Relaxed structures: BeO

In BeO, every O atom was replaced by S, Se or Te. Each began in the structure of BeO, and the atoms and the lattice relaxed within its symmetry.

BeO (P42/mnm), relaxed in BEEF-vdW (VASP):
{"group": "P4_2/mnm", "cell": {"a": 4.66, "c": 2.712}, "sites": [["Be", "4f", 0.1739, 0.1739, 0], ["O", "4g", 0.1886, 0.8114, 0]]}

BeO (P42/mnm), relaxed in r2SCAN+D3(BJ)-ATM (our DFT code):
{"group": "P4_2/mnm", "cell": {"a": 4.593, "c": 2.679}, "sites": [["Be", "4f", 0.1732, 0.1732, 0], ["O", "4g", 0.189, 0.811, 0]]}

BeS (P42/mnm), relaxed in r2SCAN+D3(BJ)-ATM (our DFT code):
{"group": "P4_2/mnm", "cell": {"a": 5.881, "c": 3.45}, "sites": [["Be", "4f", 0.1688, 0.1688, 0], ["S", "4g", 0.1917, 0.8083, 0]]}

BeSe (P42/mnm), relaxed in PBEsol (our DFT code):
{"group": "P4_2/mnm", "cell": {"a": 6.229, "c": 3.645}, "sites": [["Be", "4f", 0.1691, 0.1691, 0], ["Se", "4g", 0.1908, 0.8092, 0]]}

BeSe (P42/mnm), relaxed in BEEF-vdW (VASP):
{"group": "P4_2/mnm", "cell": {"a": 6.312, "c": 3.691}, "sites": [["Be", "4f", 0.1696, 0.1696, 0], ["Se", "4g", 0.1903, 0.8097, 0]]}

BeSe (P42/mnm), relaxed in r2SCAN+D3(BJ)-ATM (our DFT code):
{"group": "P4_2/mnm", "cell": {"a": 6.237, "c": 3.654}, "sites": [["Be", "4f", 0.1689, 0.1689, 0], ["Se", "4g", 0.1914, 0.8086, 0]]}

BeTe (P42/mnm), relaxed in BEEF-vdW (VASP):
{"group": "P4_2/mnm", "cell": {"a": 6.919, "c": 4.035}, "sites": [["Be", "4f", 0.17, 0.17, 0], ["Te", "4g", 0.1893, 0.8107, 0]]}

BeTe (P42/mnm), relaxed in r2SCAN+D3(BJ)-ATM (our DFT code):
{"group": "P4_2/mnm", "cell": {"a": 6.844, "c": 3.997}, "sites": [["Be", "4f", 0.1691, 0.1691, 0], ["Te", "4g", 0.1906, 0.8094, 0]]}
